Relaxed structures: NiAl2

In NiAl2, every Ni atom was replaced by Ti, Co or Pt. Each began in the structure of NiAl2, and the atoms and the lattice relaxed within its symmetry.

NiAl2 (Immm), relaxed in LDA (GPAW):
{"group": "Immm", "cell": {"a": 3.097, "b": 3.146, "c": 7.869}, "sites": [["Al", "4i", 0, 0, 0.3423], ["Ni", "2a", 0, 0, 0]]}

NiAl2 (Immm), relaxed in r2SCAN (GPAW):
{"group": "Immm", "cell": {"a": 3.054, "b": 3.202, "c": 8.043}, "sites": [["Al", "4i", 0, 0, 0.3428], ["Ni", "2a", 0, 0, 0]]}

NiAl2 (Immm), relaxed in RPBE (SIESTA):
{"group": "Immm", "cell": {"a": 3.161, "b": 3.22, "c": 7.992}, "sites": [["Al", "4i", 0, 0, 0.3409], ["Ni", "2a", 0, 0, 0]]}

TiAl2 (I4/mmm), relaxed in PBE (VASP):
{"group": "I4/mmm", "cell": {"a": 2.882, "c": 11.748}, "sites": [["Al", "4e", 0, 0, 0.3357], ["Ti", "2a", 0, 0, 0]]}

TiAl2 (I4/mmm), relaxed in LDA (GPAW):
{"group": "I4/mmm", "cell": {"a": 2.829, "c": 11.586}, "sites": [["Al", "4e", 0, 0, 0.3363], ["Ti", "2a", 0, 0, 0]]}

CoAl2 (I4/mmm), relaxed in RPBE (SIESTA):
{"group": "I4/mmm", "cell": {"a": 3.066, "c": 8.3}, "sites": [["Al", "4e", 0, 0, 0.3448], ["Co", "2a", 0, 0, 0]]}

PtAl2 (I4/mmm), unstable to distortion according to a learned potential, relaxed in LDA (GPAW):
{"group": "I4/mmm", "cell": {"a": 3.358, "c": 7.8}, "sites": [["Al", "4e", 0, 0, 0.338], ["Pt", "2a", 0, 0, 0]]}

TiAl2 (Immm), held on the lattice of NiAl2, relaxed in PBE (VASP):
{"group": "Immm", "cell": {"a": 3.159, "b": 3.21, "c": 7.997}, "sites": [["Al", "4i", 0, 0, 0.3304], ["Ti", "2a", 0, 0, 0]]}

TiAl2 (Immm), held on the lattice of NiAl2, relaxed in LDA (GPAW):
{"group": "Immm", "cell": {"a": 3.097, "b": 3.146, "c": 7.868}, "sites": [["Al", "4i", 0, 0, 0.3307], ["Ti", "2a", 0, 0, 0]]}
